Relaxed structures: LaZnPO

In strained LaZnPO, one Zn atom in 8 was replaced by Al or Bi. All runs used one cell of 32 atoms, in which the atoms and the lattice normal to the strained plane relaxed.

Al substituting for Zn in LaZnPO (P4/nmm), under -2.4% of biaxial strain in the (001) plane (on the ordered crystal's own axes), 1 in 8, spin-polarized, relaxed in PBE (Quantum ESPRESSO):
{"group": "I-4m2", "cell": {"a": 7.897, "c": 18.17}, "sites": [["Al", "2a", 0, 0, 0], ["La", "8i", 0, 0.2496, 0.6789], ["La", "8i", 0, 0.2504, 0.1792], ["O", "2c", 0, 0.5, 0.25], ["O", "2d", 0, 0.5, 0.75], ["O", "4e", 0, 0, 0.2502], ["O", "8h", 0.2496, 0.2504, 0.75], ["P", "8i", 0, 0.245, 0.921], ["P", "8i", 0, 0.2493, 0.4177], ["Zn", "2b", 0, 0, 0.5], ["Zn", "4f", 0, 0.5, 0.0016], ["Zn", "8g", 0.2455, 0.2455, 0.5]]}

Bi substituting for Zn in LaZnPO (P4/nmm), under -2.4% of biaxial strain in the (001) plane (on the ordered crystal's own axes), 1 in 8, relaxed in PBE (Quantum ESPRESSO):
{"group": "I-4m2", "cell": {"a": 7.897, "c": 18.713}, "sites": [["Bi", "2a", 0, 0, 0], ["La", "8i", 0, 0.2489, 0.6822], ["La", "8i", 0, 0.2512, 0.1801], ["O", "2c", 0, 0.5, 0.25], ["O", "2d", 0, 0.5, 0.75], ["O", "4e", 0, 0, 0.2456], ["O", "8h", 0.248, 0.252, 0.25], ["P", "8i", 0, 0.2458, 0.4167], ["P", "8i", 0, 0.285, 0.914], ["Zn", "2b", 0, 0, 0.5], ["Zn", "4f", 0, 0.5, 0.0077], ["Zn", "8g", 0.24, 0.24, 0.5]]}
